Relaxed structures: YRh5SnP2

One point defect at a time was put into YRh5SnP2: P vacancy; Rh-on-Sn antisite; N interstitial. The perfect cell has 36 atoms. Its lattice was held, and the atoms relaxed.

A neutral P vacancy in YRh5SnP2 (P4/mmm), 36-atom cell, relaxed in r2SCAN:
{"group": "I4mm", "cell": {"a": 8.028, "c": 17.193}, "sites": [["P", "2a", 0, 0, 0.1809], ["P", "2a", 0, 0, 0.6814], ["P", "2a", 0, 0, 0.8173], ["P", "4b", 0, 0.5, 0.1809], ["P", "4b", 0, 0.5, 0.3214], ["Rh", "2a", 0, 0, 0.4989], ["Rh", "2a", 0, 0, 0.9991], ["Rh", "4b", 0, 0.5, 0.4964], ["Rh", "8d", 0, 0.2428, 0.3839], ["Rh", "8d", 0, 0.2482, 0.883], ["Rh", "8d", 0, 0.2501, 0.1151], ["Rh", "8d", 0, 0.2507, 0.6168], ["Sn", "8c", 0.2487, 0.2487, 0.4998], ["Y", "8c", 0.2414, 0.2414, 0.2531]]}

A neutral P vacancy in YRh5SnP2 (P4/mmm), 36-atom cell, relaxed in PBEsol:
{"group": "I4mm", "cell": {"a": 7.975, "c": 17.114}, "sites": [["P", "2a", 0, 0, 0.1828], ["P", "2a", 0, 0, 0.6816], ["P", "2a", 0, 0, 0.8167], ["P", "4b", 0, 0.5, 0.1816], ["P", "4b", 0, 0.5, 0.321], ["Rh", "2a", 0, 0, 0.4991], ["Rh", "2a", 0, 0, 0.9991], ["Rh", "4b", 0, 0.5, 0.4966], ["Rh", "8d", 0, 0.2422, 0.3838], ["Rh", "8d", 0, 0.2483, 0.8832], ["Rh", "8d", 0, 0.2497, 0.1152], ["Rh", "8d", 0, 0.2508, 0.6165], ["Sn", "8c", 0.2489, 0.2489, 0.4997], ["Y", "8c", 0.2422, 0.2422, 0.2526]]}

A neutral Rh-on-Sn antisite in YRh5SnP2 (P4/mmm), 36-atom cell, relaxed in r2SCAN:
{"group": "I4/mmm", "cell": {"a": 8.028, "c": 17.193}, "sites": [["P", "16m", 0.2496, 0.2496, 0.181], ["Rh", "2a", 0, 0, 0], ["Rh", "8h", 0.2443, 0.2443, 0], ["Rh", "16n", 0, 0.2445, 0.1154], ["Rh", "16n", 0, 0.2504, 0.3834], ["Sn", "2b", 0, 0, 0.5], ["Sn", "4c", 0, 0.5, 0], ["Y", "4d", 0, 0.5, 0.25], ["Y", "4e", 0, 0, 0.2497]]}

A neutral Rh-on-Sn antisite in YRh5SnP2 (P4/mmm), 36-atom cell, relaxed in PBEsol:
{"group": "I4/mmm", "cell": {"a": 7.975, "c": 17.114}, "sites": [["P", "16m", 0.2497, 0.2497, 0.1817], ["Rh", "2a", 0, 0, 0], ["Rh", "8h", 0.2437, 0.2437, 0], ["Rh", "16n", 0, 0.2442, 0.1149], ["Rh", "16n", 0, 0.2505, 0.3838], ["Sn", "2b", 0, 0, 0.5], ["Sn", "4c", 0, 0.5, 0], ["Y", "4d", 0, 0.5, 0.25], ["Y", "4e", 0, 0, 0.2499]]}

A neutral N interstitial in YRh5SnP2 (P4/mmm), 36-atom cell, relaxed in r2SCAN:
{"group": "Imm2", "cell": {"a": 8.028, "b": 17.193, "c": 8.028}, "sites": [["N", "2b", 0, 0.5, 0.9274], ["P", "4d", 0, 0.0666, 0.9965], ["P", "4d", 0, 0.068, 0.5004], ["P", "4d", 0, 0.4095, 0.992], ["P", "4d", 0, 0.4308, 0.506], ["Rh", "4d", 0, 0.1283, 0.2476], ["Rh", "4d", 0, 0.1343, 0.7495], ["Rh", "4d", 0, 0.2471, 0.0086], ["Rh", "4d", 0, 0.2499, 0.4842], ["Rh", "4d", 0, 0.3518, 0.7419], ["Rh", "4d", 0, 0.3684, 0.2527], ["Rh", "8e", 0.2439, 0.1388, 0.5001], ["Rh", "8e", 0.249, 0.1315, 0.9989], ["Sn", "8e", 0.2464, 0.2512, 0.2491], ["Y", "4c", 0.2409, 0.5, 0.7539], ["Y", "4c", 0.2487, 0.5, 0.2471]]}

A neutral N interstitial in YRh5SnP2 (P4/mmm), 36-atom cell, relaxed in PBEsol:
{"group": "Imm2", "cell": {"a": 7.975, "b": 17.114, "c": 7.975}, "sites": [["N", "2b", 0, 0.5, 0.9285], ["P", "4d", 0, 0.0663, 0.9966], ["P", "4d", 0, 0.0675, 0.5003], ["P", "4d", 0, 0.4091, 0.9929], ["P", "4d", 0, 0.4316, 0.5056], ["Rh", "4d", 0, 0.1288, 0.2476], ["Rh", "4d", 0, 0.1344, 0.7495], ["Rh", "4d", 0, 0.2471, 0.0074], ["Rh", "4d", 0, 0.2499, 0.4856], ["Rh", "4d", 0, 0.3526, 0.7413], ["Rh", "4d", 0, 0.3677, 0.2537], ["Rh", "8e", 0.2433, 0.139, 0.4999], ["Rh", "8e", 0.249, 0.1317, 0.9989], ["Sn", "8e", 0.2468, 0.2511, 0.2489], ["Y", "4c", 0.2405, 0.5, 0.7537], ["Y", "4c", 0.249, 0.5, 0.2467]]}
